Relaxed structures: TaW5N6

Biaxial strain was applied to TaW5N6 in the (001) plane. Positive strain is tensile. Indices refer to the conventional cell of the ordered crystal (Pm). On the hexagonal axes of the simpler crystal in which Ta and W aren't told apart, (001) is of the type {10-12}. The atoms and the rest of the lattice relaxed, so that the only stress is the imposed one.

TaW5N6 (Pm), relaxed in PBE (VASP):
{"group": "Pm", "cell": {"a": 5.796, "b": 2.883, "c": 7.643, "beta": 100.41}, "sites": [["N", "1a", 0.2246, 0, 0.8911], ["N", "1a", 0.5521, 0, 0.2225], ["N", "1a", 0.8885, 0, 0.5548], ["N", "1b", 0.2205, 0.5, 0.389], ["N", "1b", 0.5623, 0.5, 0.7245], ["N", "1b", 0.8862, 0.5, 0.0515], ["Ta", "1b", 0.5007, 0.5, 0.0002], ["W", "1a", 0.1596, 0, 0.169], ["W", "1a", 0.4971, 0, 0.5018], ["W", "1a", 0.8362, 0, 0.8313], ["W", "1b", 0.1714, 0.5, 0.6641], ["W", "1b", 0.8342, 0.5, 0.3335]]}

TaW5N6 (Pm), -0.8% biaxial strain in the (001) plane, relaxed in r2SCAN (VASP):
{"group": "Pm", "cell": {"a": 5.723, "b": 2.848, "c": 7.678, "beta": 100.38}, "sites": [["N", "1a", 0.2233, 0, 0.8904], ["N", "1a", 0.5508, 0, 0.2217], ["N", "1a", 0.8873, 0, 0.5534], ["N", "1b", 0.2215, 0.5, 0.3897], ["N", "1b", 0.5642, 0.5, 0.7272], ["N", "1b", 0.8865, 0.5, 0.0505], ["Ta", "1b", 0.5006, 0.5, 0], ["W", "1a", 0.1586, 0, 0.1697], ["W", "1a", 0.4962, 0, 0.5042], ["W", "1a", 0.836, 0, 0.8321], ["W", "1b", 0.1728, 0.5, 0.6628], ["W", "1b", 0.8353, 0.5, 0.3316]]}

TaW5N6 (Pm), -0.8% biaxial strain in the (001) plane, relaxed in PBE (VASP):
{"group": "Pm", "cell": {"a": 5.749, "b": 2.86, "c": 7.703, "beta": 100.44}, "sites": [["N", "1a", 0.2234, 0, 0.8901], ["N", "1a", 0.5509, 0, 0.2214], ["N", "1a", 0.8873, 0, 0.5534], ["N", "1b", 0.2216, 0.5, 0.3904], ["N", "1b", 0.5632, 0.5, 0.7261], ["N", "1b", 0.8874, 0.5, 0.052], ["Ta", "1b", 0.5005, 0.5, 0.9999], ["W", "1a", 0.1598, 0, 0.1696], ["W", "1a", 0.4977, 0, 0.5026], ["W", "1a", 0.8367, 0, 0.8315], ["W", "1b", 0.1712, 0.5, 0.6638], ["W", "1b", 0.8337, 0.5, 0.3326]]}

TaW5N6 (Pm), +0.8% biaxial strain in the (001) plane, relaxed in r2SCAN (VASP):
{"group": "Pm", "cell": {"a": 5.816, "b": 2.894, "c": 7.567, "beta": 100.4}, "sites": [["N", "1a", 0.2257, 0, 0.8919], ["N", "1a", 0.5532, 0, 0.224], ["N", "1a", 0.8898, 0, 0.5559], ["N", "1b", 0.2195, 0.5, 0.3871], ["N", "1b", 0.5625, 0.5, 0.7241], ["N", "1b", 0.8846, 0.5, 0.0498], ["Ta", "1b", 0.5014, 0.5, 0.0008], ["W", "1a", 0.1576, 0, 0.1685], ["W", "1a", 0.4943, 0, 0.5024], ["W", "1a", 0.834, 0, 0.8315], ["W", "1b", 0.1739, 0.5, 0.6638], ["W", "1b", 0.8367, 0.5, 0.3334]]}

TaW5N6 (Pm), +0.8% biaxial strain in the (001) plane, relaxed in PBE (VASP):
{"group": "Pm", "cell": {"a": 5.842, "b": 2.906, "c": 7.59, "beta": 100.42}, "sites": [["N", "1a", 0.2257, 0, 0.8917], ["N", "1a", 0.553, 0, 0.2235], ["N", "1a", 0.89, 0, 0.5557], ["N", "1b", 0.2195, 0.5, 0.3879], ["N", "1b", 0.5615, 0.5, 0.7231], ["N", "1b", 0.8852, 0.5, 0.0511], ["Ta", "1b", 0.5009, 0.5, 0.0005], ["W", "1a", 0.1591, 0, 0.1686], ["W", "1a", 0.4965, 0, 0.5012], ["W", "1a", 0.8355, 0, 0.8313], ["W", "1b", 0.1717, 0.5, 0.6645], ["W", "1b", 0.8346, 0.5, 0.3342]]}

TaW5N6 (Pm), +1.6% biaxial strain in the (001) plane, relaxed in r2SCAN (VASP):
{"group": "Pm", "cell": {"a": 5.862, "b": 2.917, "c": 7.517, "beta": 100.44}, "sites": [["N", "1a", 0.2269, 0, 0.8924], ["N", "1a", 0.555, 0, 0.2253], ["N", "1a", 0.8918, 0, 0.557], ["N", "1b", 0.2189, 0.5, 0.3859], ["N", "1b", 0.5611, 0.5, 0.7226], ["N", "1b", 0.8834, 0.5, 0.0492], ["Ta", "1b", 0.5017, 0.5, 0.0012], ["W", "1a", 0.1565, 0, 0.168], ["W", "1a", 0.493, 0, 0.5019], ["W", "1a", 0.8326, 0, 0.8313], ["W", "1b", 0.1745, 0.5, 0.6644], ["W", "1b", 0.8378, 0.5, 0.3342]]}

TaW5N6 (Pm), +1.6% biaxial strain in the (001) plane, relaxed in PBE (VASP):
{"group": "Pm", "cell": {"a": 5.889, "b": 2.929, "c": 7.54, "beta": 100.41}, "sites": [["N", "1a", 0.2269, 0, 0.8923], ["N", "1a", 0.5547, 0, 0.2247], ["N", "1a", 0.892, 0, 0.5567], ["N", "1b", 0.2186, 0.5, 0.3867], ["N", "1b", 0.5603, 0.5, 0.7217], ["N", "1b", 0.8839, 0.5, 0.0502], ["Ta", "1b", 0.5012, 0.5, 0.0009], ["W", "1a", 0.1581, 0, 0.1683], ["W", "1a", 0.4954, 0, 0.5009], ["W", "1a", 0.8345, 0, 0.8312], ["W", "1b", 0.1723, 0.5, 0.6649], ["W", "1b", 0.8355, 0.5, 0.3348]]}

TaW5N6 (Pm), +1.6% biaxial strain in the (001) plane, other dimensions held, relaxed in r2SCAN (VASP):
{"group": "Pm", "cell": {"a": 5.862, "b": 2.917, "c": 7.624, "beta": 100.53}, "sites": [["N", "1a", 0.2265, 0, 0.8925], ["N", "1a", 0.5535, 0, 0.2244], ["N", "1a", 0.8905, 0, 0.5564], ["N", "1b", 0.2182, 0.5, 0.3859], ["N", "1b", 0.563, 0.5, 0.7247], ["N", "1b", 0.884, 0.5, 0.0489], ["Ta", "1b", 0.5018, 0.5, 0.0011], ["W", "1a", 0.1561, 0, 0.1683], ["W", "1a", 0.4925, 0, 0.5031], ["W", "1a", 0.8333, 0, 0.8315], ["W", "1b", 0.1759, 0.5, 0.6631], ["W", "1b", 0.838, 0.5, 0.3334]]}

TaW5N6 (Pm), +1.6% biaxial strain in the (001) plane, other dimensions held, relaxed in PBE (VASP):
{"group": "Pm", "cell": {"a": 5.889, "b": 2.929, "c": 7.647, "beta": 100.57}, "sites": [["N", "1a", 0.2264, 0, 0.8924], ["N", "1a", 0.5534, 0, 0.224], ["N", "1a", 0.8907, 0, 0.5563], ["N", "1b", 0.2184, 0.5, 0.387], ["N", "1b", 0.5616, 0.5, 0.7232], ["N", "1b", 0.8845, 0.5, 0.0501], ["Ta", "1b", 0.5013, 0.5, 0.0008], ["W", "1a", 0.1579, 0, 0.1685], ["W", "1a", 0.4952, 0, 0.5015], ["W", "1a", 0.8349, 0, 0.8311], ["W", "1b", 0.1732, 0.5, 0.6641], ["W", "1b", 0.8358, 0.5, 0.3344]]}
